Relaxed structures: Ba2TlSbO6

Hydrostatic pressure was applied to Ba2TlSbO6. The atoms and the lattice relaxed at each pressure.

Ba2TlSbO6 (I4/m), relaxed in HSE06 (our DFT code):
{"group": "I4/m", "cell": {"a": 5.901, "c": 8.486}, "sites": [["Ba", "4d", 0, 0.5, 0.25], ["O", "4e", 0, 0, 0.266], ["O", "8h", 0.2012, 0.7297, 0.5], ["Sb", "2b", 0, 0, 0.5], ["Tl", "2a", 0, 0, 0]]}

Ba2TlSbO6 (I4/m), relaxed in LDA (VASP):
{"group": "I4/m", "cell": {"a": 5.836, "c": 8.475}, "sites": [["Ba", "4d", 0, 0.5, 0.25], ["O", "4e", 0, 0, 0.2653], ["O", "8h", 0.192, 0.7182, 0.5], ["Sb", "2b", 0, 0, 0.5], ["Tl", "2a", 0, 0, 0]]}

Ba2TlSbO6 (I4/m), relaxed in mBEEF (VASP):
{"group": "I4/m", "cell": {"a": 5.931, "c": 8.588}, "sites": [["Ba", "4d", 0, 0.5, 0.25], ["O", "4e", 0, 0, 0.268], ["O", "8h", 0.1953, 0.7251, 0.5], ["Sb", "2b", 0, 0, 0.5], ["Tl", "2a", 0, 0, 0]]}

Ba2TlSbO6 (I4/m), relaxed in HSE12s+SOC (our DFT code):
{"group": "I4/m", "cell": {"a": 5.876, "c": 8.407}, "sites": [["Ba", "4d", 0, 0.5, 0.25], ["O", "4e", 0, 0, 0.2654], ["O", "8h", 0.2064, 0.735, 0.5], ["Sb", "2b", 0, 0, 0.5], ["Tl", "2a", 0, 0, 0]]}

Ba2TlSbO6 (I4/m), at 4 GPa, relaxed in HSE06 (our DFT code):
{"group": "I4/m", "cell": {"a": 5.847, "c": 8.409}, "sites": [["Ba", "4d", 0, 0.5, 0.25], ["O", "4e", 0, 0, 0.2653], ["O", "8h", 0.2012, 0.7289, 0.5], ["Sb", "2b", 0, 0, 0.5], ["Tl", "2a", 0, 0, 0]]}

Ba2TlSbO6 (I4/m), at 4 GPa, relaxed in PBEsol (our DFT code):
{"group": "I4/m", "cell": {"a": 5.827, "c": 8.47}, "sites": [["Ba", "4d", 0, 0.5, 0.25], ["O", "4e", 0, 0, 0.2653], ["O", "8h", 0.1914, 0.7178, 0.5], ["Sb", "2b", 0, 0, 0.5], ["Tl", "2a", 0, 0, 0]]}

Ba2TlSbO6 (I4/m), at 4 GPa, relaxed in r2SCAN (our DFT code):
{"group": "I4/m", "cell": {"a": 5.865, "c": 8.44}, "sites": [["Ba", "4d", 0, 0.5, 0.25], ["O", "4e", 0, 0, 0.2655], ["O", "8h", 0.2012, 0.729, 0.5], ["Sb", "2b", 0, 0, 0.5], ["Tl", "2a", 0, 0, 0]]}

Ba2TlSbO6 (I4/m), at 4 GPa, relaxed in mBEEF (VASP):
{"group": "I4/m", "cell": {"a": 5.873, "c": 8.491}, "sites": [["Ba", "4d", 0, 0.5, 0.25], ["O", "4e", 0, 0, 0.2668], ["O", "8h", 0.1965, 0.7252, 0.5], ["Sb", "2b", 0, 0, 0.5], ["Tl", "2a", 0, 0, 0]]}

Ba2TlSbO6 (I4/m), at 4 GPa, relaxed in HSE12s+SOC (our DFT code):
{"group": "I4/m", "cell": {"a": 5.826, "c": 8.336}, "sites": [["Ba", "4d", 0, 0.5, 0.25], ["O", "4e", 0, 0, 0.2647], ["O", "8h", 0.2067, 0.7345, 0.5], ["Sb", "2b", 0, 0, 0.5], ["Tl", "2a", 0, 0, 0]]}

Ba2TlSbO6 (I4/m), at 8 GPa, relaxed in HSE06 (our DFT code):
{"group": "I4/m", "cell": {"a": 5.799, "c": 8.343}, "sites": [["Ba", "4d", 0, 0.5, 0.25], ["O", "4e", 0, 0, 0.2647], ["O", "8h", 0.201, 0.7279, 0.5], ["Sb", "2b", 0, 0, 0.5], ["Tl", "2a", 0, 0, 0]]}

Ba2TlSbO6 (I4/m), at 8 GPa, relaxed in PBEsol (our DFT code):
{"group": "I4/m", "cell": {"a": 5.776, "c": 8.401}, "sites": [["Ba", "4d", 0, 0.5, 0.25], ["O", "4e", 0, 0, 0.2647], ["O", "8h", 0.1915, 0.7171, 0.5], ["Sb", "2b", 0, 0, 0.5], ["Tl", "2a", 0, 0, 0]]}

Ba2TlSbO6 (I4/m), at 8 GPa, relaxed in r2SCAN (our DFT code):
{"group": "I4/m", "cell": {"a": 5.816, "c": 8.371}, "sites": [["Ba", "4d", 0, 0.5, 0.25], ["O", "4e", 0, 0, 0.2648], ["O", "8h", 0.2013, 0.7284, 0.5], ["Sb", "2b", 0, 0, 0.5], ["Tl", "2a", 0, 0, 0]]}

Ba2TlSbO6 (I4/m), at 8 GPa, relaxed in mBEEF (VASP):
{"group": "I4/m", "cell": {"a": 5.82, "c": 8.413}, "sites": [["Ba", "4d", 0, 0.5, 0.25], ["O", "4e", 0, 0, 0.2659], ["O", "8h", 0.1966, 0.7244, 0.5], ["Sb", "2b", 0, 0, 0.5], ["Tl", "2a", 0, 0, 0]]}

Ba2TlSbO6 (I4/m), at 8 GPa, relaxed in HSE12s+SOC (our DFT code):
{"group": "I4/m", "cell": {"a": 5.781, "c": 8.277}, "sites": [["Ba", "4d", 0, 0.5, 0.25], ["O", "4e", 0, 0, 0.2643], ["O", "8h", 0.2064, 0.7334, 0.5], ["Sb", "2b", 0, 0, 0.5], ["Tl", "2a", 0, 0, 0]]}

Ba2TlSbO6 (I4/m), at 12 GPa, relaxed in HSE06 (our DFT code):
{"group": "I4/m", "cell": {"a": 5.755, "c": 8.286}, "sites": [["Ba", "4d", 0, 0.5, 0.25], ["O", "4e", 0, 0, 0.2643], ["O", "8h", 0.2006, 0.7269, 0.5], ["Sb", "2b", 0, 0, 0.5], ["Tl", "2a", 0, 0, 0]]}

Ba2TlSbO6 (I4/m), at 12 GPa, relaxed in PBEsol (our DFT code):
{"group": "I4/m", "cell": {"a": 5.73, "c": 8.341}, "sites": [["Ba", "4d", 0, 0.5, 0.25], ["O", "4e", 0, 0, 0.2642], ["O", "8h", 0.1912, 0.7162, 0.5], ["Sb", "2b", 0, 0, 0.5], ["Tl", "2a", 0, 0, 0]]}

Ba2TlSbO6 (I4/m), at 12 GPa, relaxed in r2SCAN (our DFT code):
{"group": "I4/m", "cell": {"a": 5.773, "c": 8.311}, "sites": [["Ba", "4d", 0, 0.5, 0.25], ["O", "4e", 0, 0, 0.2644], ["O", "8h", 0.2012, 0.7276, 0.5], ["Sb", "2b", 0, 0, 0.5], ["Tl", "2a", 0, 0, 0]]}

Ba2TlSbO6 (I4/m), at 12 GPa, relaxed in LDA (VASP):
{"group": "I4/m", "cell": {"a": 5.694, "c": 8.289}, "sites": [["Ba", "4d", 0, 0.5, 0.25], ["O", "4e", 0, 0, 0.2636], ["O", "8h", 0.1914, 0.7155, 0.5], ["Sb", "2b", 0, 0, 0.5], ["Tl", "2a", 0, 0, 0]]}

Ba2TlSbO6 (I4/m), at 12 GPa, relaxed in mBEEF (VASP):
{"group": "I4/m", "cell": {"a": 5.774, "c": 8.348}, "sites": [["Ba", "4d", 0, 0.5, 0.25], ["O", "4e", 0, 0, 0.2652], ["O", "8h", 0.1966, 0.7236, 0.5], ["Sb", "2b", 0, 0, 0.5], ["Tl", "2a", 0, 0, 0]]}

Ba2TlSbO6 (I4/m), at 12 GPa, relaxed in HSE12s+SOC (our DFT code):
{"group": "I4/m", "cell": {"a": 5.74, "c": 8.225}, "sites": [["Ba", "4d", 0, 0.5, 0.25], ["O", "4e", 0, 0, 0.264], ["O", "8h", 0.2058, 0.7322, 0.5], ["Sb", "2b", 0, 0, 0.5], ["Tl", "2a", 0, 0, 0]]}
